ZrCu2Ni2Ga (Imm2)

ZrCu2Ni2Ga was built from ZrNi4Ga (F-43m) by replacing 50% of the Ni by Cu in an ordered pattern.

How was it computed?
We optimised the atoms and lattice with plane-wave r2SCAN, keeping the symmetry. For comparison we relaxed it with the hybrid HSE06, PBEsol and the machine-learned potential PET-OMat-S.

Computing times, on virtual CPUs of a shared AMD EPYC server
Method | k-points | One run
r2SCAN | 10×10×10 | 2.1 min on 1 CPU
PBEsol | 10×10×10 | 77 s on 1 CPU
r2SCAN+rVV10 | 10×10×10 | 76 s on 1 CPU
HSE06 | 8×8×8 | 94 s on 6 CPUs
PET-OMat-S | n/a | under 1 s on 1 CPU
One run is the wall time to compute the 6-atom cell from scratch, at fixed geometry with those k-points, plus any analysis of its bands, orbitals and charges, which differs between methods.

The properties listed below are for a state with no moment on Ni. HSE06 tends to make a metal's bands too wide and its moments too large, so a GGA is often nearer to measurement. The density of states is a broadened average over interpolated bands, and can be 20% or more from the value at the Fermi level itself.

Where are the atoms?
{"space_group": "Imm2 (No. 44)", "abc_angstrom": [4.751, 4.905, 6.793], "angles": [90, 90, 90], "sites": [["Ni", "4d", 0, 0.2485, 0.3732], ["Cu", "4c", 0.25, 0, 0.6229], ["Ga", "2b", 0.5, 0, 0.2528], ["Zr", "2a", 0, 0, 0.005]]}

What does the calculation predict?
Formation energy (eV/atom): r2SCAN gives −0.303, HSE06 gives −0.282, PBEsol gives −0.331, PET-OMat-S gives −0.315
Volume per atom (Å³): r2SCAN gives 13.19, HSE06 gives 13.36, PBEsol gives 13.01, PET-OMat-S gives 13.51
Bulk modulus (GPa): PBEsol gives 171, PET-OMat-S gives 147
Density of states within 0.4 eV of E_F (states/eV per atom): r2SCAN gives 0.56, HSE06 gives 0.44, PBEsol gives 0.58
Shear modulus (GPa): PBEsol gives 62, PET-OMat-S gives 55
Debye temperature from elasticity (K): PBEsol gives 382, PET-OMat-S gives 361

It has no band gap in r2SCAN. It has none in HSE06 either.

What is known of its stability?
At 0 K, r2SCAN finds no imaginary vibration at the zone centre.